Tetragonal Hf3Rh4Ni from first principles

This crystal was built from Ti3Rh4Pd (P4/mmm) by replacing Pd by Ni, then replacing Ti by Hf.

How was it computed?
Structure relaxed by r2SCAN in the program VASP. Relaxed separately: the machine-learned potential PET-OMat-S.

Computing times, on virtual CPUs of a shared AMD EPYC server
Method | k-points | One run
r2SCAN (VASP) | 9×9×6 | not given
r2SCAN (GPAW) | 9×9×6 | 4 min on 8 CPUs
revTPSS (VASP) | 9×9×6 | not given
MS1 (VASP) | 9×9×6 | not given
PET-OMat-S | n/a | under 1 s on 1 CPU
One run is the wall time to compute the 8-atom cell from scratch, at fixed geometry with those k-points, plus any analysis of its bands, orbitals and charges, which differs between methods.

A machine-learned potential finds that this structure, once disturbed, distorts and gains at least 19 meV per atom. The properties listed below are for a state with no moment on Ni. The density of states is a broadened average over interpolated bands, and can be 20% or more from the value at the Fermi level itself. A review of the runs doubts the density of states, as the average over energy may be far from the value at the Fermi level itself, and can even change the other way.

Where are the atoms?
data_Hf3Rh4Ni
_symmetry_space_group_name_H-M 'P4/mmm'
_symmetry_Int_Tables_number 123
_cell_length_a 4.391
_cell_length_b 4.391
_cell_length_c 6.577
_cell_angle_alpha 90
_cell_angle_beta 90
_cell_angle_gamma 90
loop_
_atom_site_label
_atom_site_fract_x
_atom_site_fract_y
_atom_site_fract_z
Hf1 0 0 0
Hf2 0 0 0.5
Hf3 0.5 0.5 0
Rh1 0 0.5 0.2465
Ni1 0.5 0.5 0.5

What is known of its stability?
At 0 K, PET-OMat-S finds it unstable, with imaginary vibration in a supercell of 64 atoms (down to 61i cm⁻¹).

What does the calculation predict?
Property | r2SCAN | PET-OMat-S
Formation energy (eV/atom) | −0.776 | −0.721
Volume per atom (Å³) | 15.85 | 16.18
Bulk modulus (GPa) | n/a | 179
Density of states at E_F (states/eV per atom) | 0.38 | n/a

It has no band gap in r2SCAN, and the states at the Fermi level are mainly Rh d and Ni d.